Crystal record: Zr12AlGaO2 (R-3)

This crystal was modelled from Zr6AlO (R-3) by replacing 50% of the Al by Ga in an ordered pattern.

The geometry is from r2SCAN (VASP, 520 eV cutoff) under symmetry constraints. Single-point runs followed with LDA (VASP). Values from PBEsol (Quantum ESPRESSO) and the machine-learned potential SevenNet-0 follow a separate relaxation.

Computing times, on virtual CPUs of a shared Intel Xeon server
Method | k-points | One run
r2SCAN (VASP) | 5×5×5 | not given
PBEsol (Quantum ESPRESSO) | 5×5×5 | 2.6 min on 16 CPUs
LDA (VASP) | 5×5×5 | not given
LAK (VASP) | 5×5×5 | not given
SevenNet-0 | n/a | under 1 s on 1 CPU
One run is the wall time to compute the 16-atom cell from scratch, at fixed geometry with those k-points, plus any analysis of its bands, orbitals and charges, which differs between methods.

The density of states is a broadened average over interpolated bands, and can be 20% or more from the value at the Fermi level itself.

Method | Formation energy (eV/atom) | Volume per atom (Å³) | Bulk modulus (GPa) | Density of states within 0.4 eV of E_F (states/eV per atom)
r2SCAN | −0.855 | 19.75 | n/a | 0.81
PBEsol | −0.821 | 19.07 | n/a | 0.92
SevenNet-0 | −0.706 | 20.04 | 110 | n/a
LDA | n/a | n/a | n/a | 0.93

It has no band gap in r2SCAN, and the states at the Fermi level are mainly Zr d.

At 0 K, SevenNet-0 finds no imaginary vibration at the zone centre.

The crystal is trigonal (R-3). Its primitive cell in extended XYZ format, in Å:
16
Lattice="4.2379 2.4468 -5.0787 -4.2379 2.4468 -5.0787 0 4.8935 5.0787" pbc="T T T"
O 0 4.894 -6.346
O 0 4.894 1.268
Ga 0 0 0
Al 0 4.894 -2.539
Zr 2.842 3.744 -2.5
Zr -1.395 6.202 0.038
Zr 1.395 3.585 -5.117
Zr -2.842 6.043 -2.578
Zr -2.416 3.007 -2.5
Zr 1.83 5.447 0.038
Zr -1.83 4.34 -5.117
Zr 2.416 6.78 -2.578
Zr -0.425 7.929 -2.5
Zr -0.436 3.032 0.038
Zr 0.436 6.755 -5.117
Zr 0.425 1.858 -2.578